Relaxed structures: BS

In BS, every S atom was replaced by Se or Te. Each began in the structure of BS, and the atoms and the lattice relaxed within its symmetry.

BS (P-3m1), relaxed in r2SCAN+D3(BJ) (VASP):
{"group": "P-3m1", "cell": {"a": 3.044, "c": 6.871}, "sites": [["B", "2c", 0, 0, 0.1235], ["S", "2d", "1/3", "2/3", 0.2445]]}

BS (P-3m1), relaxed in PBEsol+D3(BJ) (GPAW):
{"group": "P-3m1", "cell": {"a": 3.017, "c": 6.608}, "sites": [["B", "2c", 0, 0, 0.128], ["S", "2d", "1/3", "2/3", 0.2545]]}

BSe (P-3m1), relaxed in PBEsol+D3(BJ) (GPAW):
{"group": "P-3m1", "cell": {"a": 3.22, "c": 6.816}, "sites": [["B", "2c", 0, 0, 0.1228], ["Se", "2d", "1/3", "2/3", 0.2578]]}

BSe (P-3m1), relaxed in LDA (SIESTA):
{"group": "P-3m1", "cell": {"a": 3.257, "c": 7.088}, "sites": [["B", "2c", 0, 0, 0.1193], ["Se", "2d", "1/3", "2/3", 0.2504]]}

BTe (P-3m1), relaxed in PBEsol+D3(BJ) (GPAW):
{"group": "P-3m1", "cell": {"a": 3.52, "c": 7.169}, "sites": [["B", "2c", 0, 0, 0.1163], ["Te", "2d", "1/3", "2/3", 0.2583]]}

BTe (P-3m1), relaxed in r2SCAN+rVV10 (VASP):
{"group": "P-3m1", "cell": {"a": 3.575, "c": 7.654}, "sites": [["B", "2c", 0, 0, 0.1095], ["Te", "2d", "1/3", "2/3", 0.2434]]}

BTe (P-3m1), relaxed in LDA (SIESTA):
{"group": "P-3m1", "cell": {"a": 3.562, "c": 7.443}, "sites": [["B", "2c", 0, 0, 0.1133], ["Te", "2d", "1/3", "2/3", 0.2509]]}

BSe (P-3m1), held on the lattice of BS, relaxed in r2SCAN+D3(BJ) (VASP):
{"group": "P-3m1", "cell": {"a": 3.044, "c": 6.877}, "sites": [["B", "2c", 0, 0, 0.1212], ["Se", "2d", "1/3", "2/3", 0.2604]]}

BSe (P-3m1), held on the lattice of BS, relaxed in rev-vdW-DF2 (VASP):
{"group": "P-3m1", "cell": {"a": 3.052, "c": 6.834}, "sites": [["B", "2c", 0, 0, 0.1218], ["Se", "2d", "1/3", "2/3", 0.2643]]}

BSe (P-3m1), held on the lattice of BS, relaxed in PBEsol+D3(BJ) (GPAW):
{"group": "P-3m1", "cell": {"a": 3.018, "c": 6.608}, "sites": [["B", "2c", 0, 0, 0.1252], ["Se", "2d", "1/3", "2/3", 0.2705]]}

BSe (P-3m1), held on the lattice of BS, relaxed in r2SCAN+rVV10 (VASP):
{"group": "P-3m1", "cell": {"a": 3.049, "c": 6.881}, "sites": [["B", "2c", 0, 0, 0.1213], ["Se", "2d", "1/3", "2/3", 0.2607]]}

BSe (P-3m1), held on the lattice of BS, relaxed in LDA (SIESTA):
{"group": "P-3m1", "cell": {"a": 3.029, "c": 6.82}, "sites": [["B", "2c", 0, 0, 0.1228], ["Se", "2d", "1/3", "2/3", 0.2662]]}
